Crystal record: PbCaTa2O6 (I-42m)

This crystal was built from SrCaRu2O6 (I-42m; itself made from SrRuO3 by substitution) by replacing Ru by Ta, then replacing Sr by Pb.

How was it computed?
PBE: plane-wave DFT (GPAW), gave the structure
MACE-MPA-0: machine-learned potential, relaxed for itself
PBEsol: plane-wave DFT (VASP), relaxed for itself

Computing times, on virtual CPUs of a shared server
Method | k-points | One run
PBE (GPAW) | 8×8×8 | 2.4 min on 6 CPUs
PBEsol (VASP) | 8×8×8 | not given
r2SCAN (VASP) | 8×8×8 | not given
MACE-MPA-0 | n/a | under 1 s on 1 CPU
One run is the wall time to compute the 10-atom cell from scratch, at fixed geometry with those k-points, plus any analysis of its bands, orbitals and charges, which differs between methods.

The density of states is a broadened average over interpolated bands, and can be 20% or more from the value at the Fermi level itself.

Where are the atoms?
The crystal is tetragonal (I-42m). Its primitive cell in POSCAR format:
PbCaTa2O6
1.0
-2.8415 4.0814 -2.8415
2.8415 4.0814 2.8415
2.8415 -4.0814 -2.8415
O Ca Pb Ta
6 1 1 2
Direct
0.0516 0.0516 0.5877
0.5361 0.9484 0
0.9484 0.5361 0
0.4639 0.4639 0.4123
0 0.5 0.5
0.5 0 0.5
0.5 0.5 0
0 0 0
0.75 0.25 0.5
0.25 0.75 0.5

What does the calculation predict?
Formation energy (eV/atom): PBE gives −2.382, MACE-MPA-0 gives −2.578, PBEsol gives −2.535
Volume per atom (Å³): PBE gives 13.18, MACE-MPA-0 gives 13.21, PBEsol gives 12.70
Density of states at E_F (states/eV per atom): PBE gives 0.35, PBEsol gives 0.33

It has no band gap in PBE, and the states at the Fermi level are mainly Ta d.

What is known of its stability?
At 0 K, MACE-MPA-0 finds it unstable, with imaginary vibration at the zone centre (down to 80i cm⁻¹).